Computed properties of PbAs2Nb2O9 (I4/mmm)

PbAs2Nb2O9 was derived from PbBi2Nb2O9 (I4/mmm) by replacing Bi by As.

PBE+D3(BJ): plane-wave DFT (VASP), gave the structure
MACE-MPA-0+D3(BJ): machine-learned potential, relaxed for itself

Computing times, on virtual CPUs of a shared server
Method | k-points | One run
PBE+D3(BJ) (VASP) | 7×7×7 | 4.6 min on 2 CPUs
MACE-MPA-0+D3(BJ) | n/a | under 1 s on 1 CPU
One run is the wall time to compute the 14-atom cell from scratch, at fixed geometry with those k-points, plus any analysis of its bands, orbitals and charges, which differs between methods.

A machine-learned potential finds that this structure, once disturbed, distorts and gains at least 66 meV per atom. Spin-orbit coupling is left out of the properties listed below, though the crystal holds Pb.

The crystal is tetragonal (I4/mmm). Its primitive cell in POSCAR format:
PbAs2Nb2O9
1.0
0 -4.05 0
-4.05 0 0
2.025 -2.025 -10.6615
O Nb Pb As
9 2 1 2
Direct
0.5887 0.9113 0.8226
0.9113 0.5887 0.1774
0.4113 0.0887 0.1774
0.0887 0.4113 0.8226
0.75 0.75 0.5
0.5 0.5 0
0.6841 0.3159 0.6318
0.3159 0.6841 0.3682
0.25 0.25 0.5
0.4039 0.5961 0.1922
0.5961 0.4039 0.8078
0 0 0
0.2273 0.7727 0.5455
0.7727 0.2273 0.4545

Property | Method and value
Band gap (eV) | PBE+D3(BJ) gives 1.28
Formation energy (eV/atom) | PBE+D3(BJ) gives −1.813, MACE-MPA-0+D3(BJ) gives −1.922
Volume per atom (Å³) | PBE+D3(BJ) gives 12.49, MACE-MPA-0+D3(BJ) gives 13.06
Harmonic-mean electron mass (m_e) | PBE+D3(BJ) gives 0.459

In PBE+D3(BJ) the gap is direct; the valence edge is mainly O p; the conduction edge is mainly Nb d.

At 0 K, MACE-MPA-0+D3(BJ) finds it unstable, with imaginary vibration at the zone centre (down to 252i cm⁻¹).